Computed properties of Fe6CoNi2Si3 (Imm2)

This crystal was built from Fe2CoSi (F-43m) by replacing 66.7% of the Co by Ni in an ordered pattern.

The DFT code relaxed the cell in r2SCAN, with the DFT code's soft PAW datasets, plane waves to 500 eV, Gaussian smearing of 0.1 eV. A copy was also relaxed with the hybrid HSE12 and PBEsol.

Computing times, on virtual CPUs of a shared AMD EPYC server
Method | k-points | One run
r2SCAN | 8×8×8 | 3.4 min on 2 CPUs
PBEsol | 8×8×8 | 3.8 min on 1 CPU
HSE12 | 8×8×8 | 3.9 min on 16 CPUs
One run is the wall time to compute the 12-atom cell from scratch, at fixed geometry with those k-points, plus any analysis of its bands, orbitals and charges, which differs between methods.

r2SCAN tends to overstate a metal's moments. HSE12 tends to make a metal's bands too wide and its moments too large, so a GGA is often nearer to measurement. HSE12 is a refit of the screened hybrid HSE06, with more exact exchange. Bulk Fe6CoNi2Si3 was computed with parallel spins. At its relaxed geometry under PBEsol, one antiparallel start ends about 30 meV per magnetic atom higher, and no other order was tried.

{"space_group": "Imm2 (No. 44)", "abc_angstrom": [3.968, 11.899, 5.615], "angles": [90, 90, 90], "sites": [["Si", "2b", 0, 0.5, 0.2474], ["Si", "4d", 0, 0.1653, 0.2513], ["Fe", "2a", 0, 0, 0.9998], ["Fe", "4d", 0, 0.3306, 0.0003], ["Fe", "2b", 0.5, 0, 0.2577], ["Fe", "4d", 0, 0.164, 0.746], ["Co", "2a", 0, 0, 0.4994], ["Ni", "4d", 0, 0.3338, 0.5003]]}

Formation energy (eV/atom): r2SCAN gives −0.325, PBEsol gives −0.371
Spin moment per atom (μB): r2SCAN gives 1.40, HSE12 gives 1.42, PBEsol gives 1.19
Volume per atom (Å³): r2SCAN gives 11.05, HSE12 gives 11.12, PBEsol gives 10.73
Bulk modulus (GPa): PBEsol gives 223

It has no band gap in r2SCAN, and the states at the Fermi level are mainly Fe d and Ni d. It has none in HSE12 either.

At 0 K, r2SCAN finds no imaginary vibration at the zone centre, though the machine-learned potential SevenNet-0 finds a vibration that is very soft or unstable. Its r2SCAN energy of mixing from Fe2CoSi and Fe2NiSi in the F-43m structure is −14 meV/atom.